Relaxed structures: WMoN2

One point defect at a time was put into WMoN2: Mo-on-W antisite; H interstitial. The perfect cell has 32 atoms. Its lattice was held, and the atoms relaxed.

A neutral Mo-on-W antisite in WMoN2 (P63/mmc), 32-atom cell, relaxed in PBE (Quantum ESPRESSO):
{"group": "P-3m1", "cell": {"a": 5.707, "c": 11.528}, "sites": [["Mo", "1b", 0, 0, 0.5], ["Mo", "2c", 0, 0, 0.2509], ["Mo", "6i", 0.0008, 0.5004, 0.2502], ["N", "2d", "1/3", "2/3", 0.6281], ["N", "2d", "1/3", "2/3", 0.8716], ["N", "6i", 0.1665, 0.3331, 0.1286], ["N", "6i", 0.1676, 0.3352, 0.3716], ["W", "1a", 0, 0, 0], ["W", "3e", 0, 0.5, 0], ["W", "3f", 0, 0.5, 0.5]]}

A neutral H interstitial in WMoN2 (P63/mmc), 32-atom cell, relaxed in PBE (Quantum ESPRESSO):
{"group": "P3m1", "cell": {"a": 5.707, "c": 11.528}, "sites": [["H", "1a", 0, 0, 0.5467], ["Mo", "1b", "1/3", "2/3", 0.2516], ["Mo", "1b", "1/3", "2/3", 0.7554], ["Mo", "3d", 0.3337, 0.1669, 0.7502], ["Mo", "3d", 0.3338, 0.1669, 0.2481], ["N", "1a", 0, 0, 0.1255], ["N", "1a", 0, 0, 0.3642], ["N", "1c", "2/3", "1/3", 0.6275], ["N", "1c", "2/3", "1/3", 0.8699], ["N", "3d", 0.0009, 0.5005, 0.1293], ["N", "3d", 0.1656, 0.3313, 0.8743], ["N", "3d", 0.1729, 0.3459, 0.6349], ["N", "3d", 0.5002, 0.0003, 0.3722], ["W", "1b", "1/3", "2/3", 0.0016], ["W", "1b", "1/3", "2/3", 0.5024], ["W", "3d", 0.3354, 0.1677, 0.9998], ["W", "3d", 0.3457, 0.1729, 0.4978]]}
